Relaxed structures: In

Films of In were cut with (001), (110), (111) or (311) faces. Each has the bulk's composition, and bare surfaces. The in-plane lattice was held at the bulk's, and all atoms relaxed.

The (001) surface of In (Fm-3m), 9.2 Å film, relaxed in LDA (Quantum ESPRESSO):
4
Lattice="3.2565 0 0 0 3.2565 0 0 0 19.924" pbc="T T F"
In 1.628 1.628 6.499
In 0 0 8.818
In 1.628 1.628 11.106
In 0 0 13.425

The (110) surface of In (Fm-3m), 9.8 Å film, relaxed in LDA (Quantum ESPRESSO):
6
Lattice="3.2565 0 0 0 4.6055 0 0 0 21.16" pbc="T T F"
In 1.628 2.303 6.72
In 0 0 8.084
In 1.628 2.303 9.866
In 0 0 11.294
In 1.628 2.303 13.076
In 0 0 14.441

The (111) surface of In (Fm-3m), 10.7 Å film, relaxed in LDA (Quantum ESPRESSO):
4
Lattice="3.2565 0 0 -1.6283 2.8203 0 0 0 20.9951" pbc="T T F"
In 0 1.88 6.626
In 1.628 0.94 9.227
In 0 0 11.768
In 0 1.88 14.369

The (311) surface of In (Fm-3m), 9.7 Å film, relaxed in LDA (Quantum ESPRESSO):
7
Lattice="5.6405 0 0 -0.9401 3.1179 0 0 0 21.3507" pbc="T T F"
In 1.506 2.155 6.669
In 4.435 1.337 7.852
In 1.731 0.522 9.364
In 3.76 2.834 10.675
In 1.09 2.029 11.987
In 4.026 1.214 13.498
In 1.314 0.396 14.681
